Relaxed structures: MnSbSe2I

In MnSbSe2I, a fraction x of the Sb atoms was replaced by Bi. Every composition used one cell of 10 atoms with 2 of these sites, and the atoms and the lattice relaxed.

MnSbSe2I (C2/m), spin-polarized, relaxed in PBEsol (VASP):
{"group": "C2/m", "cell": {"a": 13.089, "b": 4.002, "c": 9.851, "beta": 91.58}, "sites": [["I", "4i", 0.1369, 0.5, 0.9263], ["Mn", "2a", 0, 0, 0], ["Mn", "2c", 0, 0, 0.5], ["Sb", "4i", 0.2117, 0.5, 0.3116], ["Se", "4i", 0.0718, 0, 0.2573], ["Se", "4i", 0.1373, 0.5, 0.5583]]}

MnBiSe2I (C2/m), spin-polarized, relaxed in PBEsol (VASP):
{"group": "C2/m", "cell": {"a": 13.18, "b": 4.067, "c": 9.847, "beta": 91.59}, "sites": [["Bi", "4i", 0.2148, 0.5, 0.3056], ["I", "4i", 0.1375, 0.5, 0.931], ["Mn", "2a", 0, 0, 0], ["Mn", "2c", 0, 0, 0.5], ["Se", "4i", 0.0691, 0, 0.2552], ["Se", "4i", 0.1347, 0.5, 0.5592]]}
